Relaxed structures: Pt4S3Se3Te2

In Pt4S3Se3Te2, one Pt atom in 8 (next to 5 S and 1 Se) was replaced by V or Ga. All runs used one cell of 24 atoms, in which the atoms and the lattice relaxed.

Pt4S3Se3Te2 (P1), relaxed in r2SCAN+D3(BJ):
24
Lattice="-1.7481 -3.7374 6.2256 1.7484 -3.7367 -6.2251 9.1709 1.8679 5.846" pbc="T T T"
Se 1.768 -3.737 -1.72
Pt 10.844 -1.869 -0.367
Te 7.13 -3.737 -0.311
Se 4.145 -1.869 -0.018
S 0.733 -5.606 1.328
S 0.733 -1.869 1.328
Pt 5.071 -3.737 1.366
S 9.136 -1.869 1.406
Pt 10.006 -3.738 2.717
Se 5.987 -5.606 2.758
Se 5.987 -1.869 2.757
Te 2.981 -3.738 3.023
Te 2.981 -0.001 3.023
Pt 4.183 -5.606 4.472
Se 0.019 -3.737 4.506
S 8.334 -3.738 4.483
Pt 4.183 -1.869 4.472
S 8.334 -0.001 4.483
Te 5.382 -3.737 5.914
Pt 9.096 -1.869 5.858
Se 2.396 -1.869 6.207
Pt 3.322 -3.738 7.591
S 7.388 -1.869 7.631
Pt 8.257 -3.738 8.943

Pt4S3Se3Te2 (P1), relaxed in rVV10:
24
Lattice="-1.7903 -3.8233 6.3714 1.7928 -3.8212 -6.3694 9.1246 1.9066 5.905" pbc="T T T"
Se 1.815 -3.821 -1.754
Te 7.153 -3.823 -0.367
Pt 10.851 -1.915 -0.439
Se 4.108 -1.913 -0.07
Pt 5.054 -3.824 1.348
S 0.751 -5.733 1.376
S 0.749 -1.911 1.375
S 9.098 -1.915 1.371
Pt 9.981 -3.826 2.714
Pt 9.98 -0.004 2.713
Se 5.995 -5.735 2.774
Se 5.994 -1.913 2.773
Te 2.927 -3.826 3.047
Te 2.926 -0.004 3.046
Pt 4.147 -5.736 4.528
S 8.282 -3.827 4.526
Pt 4.146 -1.914 4.527
S 8.281 -0.004 4.525
Se 0.023 -3.822 4.616
Pt 9.06 -1.916 5.932
Te 5.361 -3.824 6.003
Se 2.316 -1.914 6.301
Pt 3.263 -3.825 7.719
S 7.306 -1.916 7.741

V substituting for Pt (next to 5 S and 1 Se) in Pt4S3Se3Te2 (P1), 1 in 8, spin-polarized, relaxed in r2SCAN+D3(BJ):
24
Lattice="-1.7804 -3.7423 6.2251 1.7843 -3.7441 -6.2251 9.0543 1.8671 5.7655" pbc="T T T"
Se 1.754 -3.742 -1.713
V 10.756 -1.877 -0.424
Te 7.108 -3.751 -0.347
Se 4.108 -1.879 -0.085
Pt 5.025 -3.746 1.309
S 9.017 -1.879 1.338
S 0.755 -5.584 1.375
S 0.755 -1.901 1.379
Pt 9.9 -3.749 2.649
Pt 9.9 -0.004 2.648
Se 5.928 -5.618 2.703
Se 5.914 -1.87 2.706
Te 2.955 -3.749 2.962
Te 2.921 -0.001 2.974
Pt 4.132 -5.62 4.423
S 8.202 -3.718 4.394
Pt 4.116 -1.872 4.42
S 8.204 -0.035 4.392
Se 0.034 -3.742 4.494
Pt 8.991 -1.876 5.792
Te 5.297 -3.739 5.876
Se 2.314 -1.869 6.139
Pt 3.222 -3.744 7.534
S 7.284 -1.875 7.553

V substituting for Pt (next to 5 S and 1 Se) in Pt4S3Se3Te2 (P1), 1 in 8, spin-polarized, relaxed in rVV10:
24
Lattice="-1.8111 -3.8127 6.345 1.8148 -3.8132 -6.3443 9.1871 1.9016 5.8695" pbc="T T T"
Se 1.795 -3.812 -1.738
Te 7.222 -3.818 -0.364
V 10.925 -1.911 -0.421
Se 4.151 -1.912 -0.098
Pt 5.1 -3.815 1.326
S 9.156 -1.915 1.337
S 0.768 -5.709 1.395
S 0.766 -1.915 1.399
Pt 10.045 -3.821 2.7
Pt 10.044 -0.002 2.699
Se 6.034 -5.722 2.752
Se 6.024 -1.906 2.754
Te 2.982 -3.818 3.003
Te 2.951 -0.003 3.014
Pt 4.187 -5.723 4.495
S 8.316 -3.812 4.491
Pt 4.177 -1.908 4.492
S 8.317 -0.012 4.489
Se 0.032 -3.812 4.619
Pt 9.121 -1.911 5.902
Te 5.385 -3.811 5.978
Se 2.33 -1.907 6.244
Pt 3.271 -3.815 7.671
S 7.379 -1.911 7.698

Ga substituting for Pt (next to 5 S and 1 Se) in Pt4S3Se3Te2 (P1), 1 in 8, relaxed in r2SCAN+D3(BJ):
24
Lattice="-1.7705 -3.7433 6.2213 1.7726 -3.7426 -6.2202 9.0849 1.8682 5.7851" pbc="T T T"
Se 1.754 -3.743 -1.707
Ga 10.755 -1.876 -0.403
Te 7.131 -3.747 -0.337
Se 4.122 -1.876 -0.068
Pt 5.045 -3.743 1.32
S 0.766 -5.552 1.394
S 0.765 -1.936 1.397
S 9.027 -1.878 1.386
Se 5.947 -5.614 2.714
Pt 9.922 -3.749 2.674
Se 5.935 -1.87 2.713
Pt 9.923 -0.002 2.673
Te 2.973 -3.746 2.977
Te 2.939 -0.001 2.98
Pt 4.153 -5.619 4.432
S 8.205 -3.687 4.392
Pt 4.141 -1.869 4.429
S 8.207 -0.066 4.39
Se 0.052 -3.744 4.475
Pt 9.009 -1.877 5.811
Te 5.323 -3.739 5.877
Se 2.338 -1.868 6.149
Pt 3.253 -3.742 7.541
S 7.301 -1.875 7.575

Ga substituting for Pt (next to 5 S and 1 Se) in Pt4S3Se3Te2 (P1), 1 in 8, relaxed in rVV10:
24
Lattice="-1.8085 -3.8269 6.3592 1.8107 -3.8259 -6.358 9.1489 1.9098 5.876" pbc="T T T"
Se 1.808 -3.826 -1.737
Te 7.208 -3.831 -0.369
Ga 10.856 -1.917 -0.443
Se 4.134 -1.918 -0.097
Pt 5.079 -3.827 1.322
S 0.785 -5.664 1.438
S 0.784 -1.991 1.442
S 9.099 -1.919 1.396
Se 6.006 -5.739 2.748
Pt 10.011 -3.833 2.704
Se 5.997 -1.911 2.749
Pt 10.012 -0.002 2.703
Te 2.971 -3.829 3.019
Te 2.934 -0.002 3.019
Pt 4.168 -5.746 4.503
S 8.259 -3.757 4.454
Pt 4.158 -1.909 4.501
S 8.261 -0.08 4.452
Se 0.061 -3.827 4.578
Pt 9.081 -1.919 5.911
Te 5.359 -3.822 5.978
Se 2.311 -1.91 6.256
Pt 3.25 -3.825 7.68
S 7.328 -1.917 7.714
